Monoclinic NaLaAl2As2 from first principles

NaLaAl2As2 was built from RbLaAl2As2 (Pm; itself made from BaSi2 by substitution) by replacing Rb by Na.

PBE: plane-wave DFT (VASP), gave the structure
HSE06@PBE: hybrid DFT (GPAW), at the PBE geometry
PET-OMAD-S: machine-learned potential, relaxed for itself

Computing times, on virtual CPUs of a shared server
Method | k-points | One run
PBE (VASP) | 5×6×3 | not given
HSE06@PBE (GPAW) | 3×4×2 | 2.4 min on 2 CPUs
PET-OMAD-S | n/a | under 1 s on 1 CPU
One run is the wall time to compute the 6-atom cell from scratch, at fixed geometry with those k-points, plus any analysis of its bands, orbitals and charges, which differs between methods.

The cell's proportions changed by 49% as it relaxed.

The crystal is monoclinic, Pm (No. 6), with a = 5.795 Å, b = 4.173 Å, c = 6.193 Å, β = 97.2°. Its sites are Al 1a (0.649, 0, 0.558), 1b (0.550, 1/2, 0.235); As 1b (0.595, 1/2, 0.800), 1a (0.287, 0, 0.272); Na 1a (0.841, 0, 0.060); La 1b (0.079, 1/2, 0.575).

Band gap (eV): PBE gives 0.30, HSE06@PBE gives 0.53
Formation energy (eV/atom): PBE gives −0.478, PET-OMAD-S gives −0.481
Volume per atom (Å³): PBE gives 24.76, PET-OMAD-S gives 23.85
Bulk modulus (GPa): PET-OMAD-S gives 44

In PBE the gap is nearly direct; the valence edge is mainly La d and As p. PBE in the program GPAW has no result, as it didn't converge within the allowed steps. PBEsol in the program GPAW has no result, as it didn't converge within the allowed steps.

At 0 K, PET-OMAD-S finds it unstable, with imaginary vibration in a supercell of 48 atoms (down to 69i cm⁻¹).